Relaxed structures: Sr4In6O12Te

In Sr4In6O12Te, a fraction x of the Sr atoms was replaced by Cd. Every composition used one cell of 23 atoms with 4 of these sites, and the atoms and the lattice relaxed.

Sr4In6O12Te (I-43m), relaxed in r2SCAN (our DFT code):
{"group": "I-43m", "cell": {"a": 10.244}, "sites": [["In", "12d", 0, 0.25, 0.5], ["O", "24g", 0.0869, 0.3509, 0.3509], ["Sr", "8c", 0.1842, 0.1842, 0.8158], ["Te", "2a", 0, 0, 0]]}

Sr3CdIn6O12Te (R3m), relaxed in PBEsol (our DFT code):
{"group": "R3m", "cell": {"a": 14.34, "c": 8.535}, "sites": [["Cd", "3a", 0, 0, 0.3797], ["In", "18c", 0.0893, 0.4201, 0.1564], ["O", "9b", 0.0801, 0.1602, 0.4982], ["O", "9b", 0.1824, 0.3648, 0.0579], ["O", "18c", 0.064, 0.3935, 0.3932], ["Sr", "9b", 0.1046, 0.5523, 0.5316], ["Te", "3a", 0, 0, 0.0595]]}

Sr2Cd2In6O12Te (Fmm2), relaxed in PBEsol (our DFT code):
{"group": "Fmm2", "cell": {"a": 13.785, "b": 14.028, "c": 10.17}, "sites": [["Cd", "8d", 0.1765, 0, 0.8222], ["In", "8b", 0.25, 0.25, 0.255], ["In", "16e", 0.1295, 0.123, 0.5077], ["O", "8c", 0, 0.131, 0.409], ["O", "8d", 0.159, 0, 0.608], ["O", "16e", 0.1303, 0.2332, 0.6384], ["O", "16e", 0.2264, 0.1241, 0.3531], ["Sr", "8c", 0, 0.1656, 0.1814], ["Te", "4a", 0, 0, 0.9522]]}

Sr2Cd2In6O12Te (Fmm2), relaxed in TM (VASP):
{"group": "Fmm2", "cell": {"a": 13.777, "b": 14.089, "c": 10.271}, "sites": [["Cd", "8d", 0.1778, 0, 0.8224], ["In", "8b", 0.25, 0.25, 0.2553], ["In", "16e", 0.1303, 0.1228, 0.5097], ["O", "8c", 0, 0.1273, 0.4115], ["O", "8d", 0.1669, 0, 0.6069], ["O", "16e", 0.1297, 0.234, 0.6381], ["O", "16e", 0.2231, 0.1237, 0.3501], ["Sr", "8c", 0, 0.1615, 0.1839], ["Te", "4a", 0, 0, 0.9482]]}

SrCd3In6O12Te (R3m), relaxed in PBEsol (our DFT code):
{"group": "R3m", "cell": {"a": 13.857, "c": 8.567}, "sites": [["Cd", "9b", 0.2188, 0.4376, 0.7766], ["In", "18c", 0.0812, 0.4143, 0.1597], ["O", "9b", 0.0218, 0.5109, 0.2563], ["O", "9b", 0.1773, 0.0887, 0.5596], ["O", "18c", 0.0735, 0.3931, 0.9232], ["Sr", "3a", 0, 0, 0.6714], ["Te", "3a", 0, 0, 0.0536]]}

SrCd3In6O12Te (R3m), relaxed in TM (VASP):
{"group": "R3m", "cell": {"a": 13.937, "c": 8.591}, "sites": [["Cd", "9b", 0.2186, 0.4371, 0.7721], ["In", "18c", 0.0819, 0.4142, 0.1586], ["O", "9b", 0.0238, 0.5119, 0.2545], ["O", "9b", 0.178, 0.089, 0.5636], ["O", "18c", 0.0733, 0.3905, 0.9222], ["Sr", "3a", 0, 0, 0.6789], ["Te", "3a", 0, 0, 0.0658]]}

Cd4In6O12Te (I-43m), relaxed in PBEsol (our DFT code):
{"group": "I-43m", "cell": {"a": 9.716}, "sites": [["Cd", "8c", 0.1659, 0.1659, 0.8341], ["In", "12d", 0, 0.25, 0.5], ["O", "24g", 0.1138, 0.3641, 0.3641], ["Te", "2a", 0, 0, 0]]}
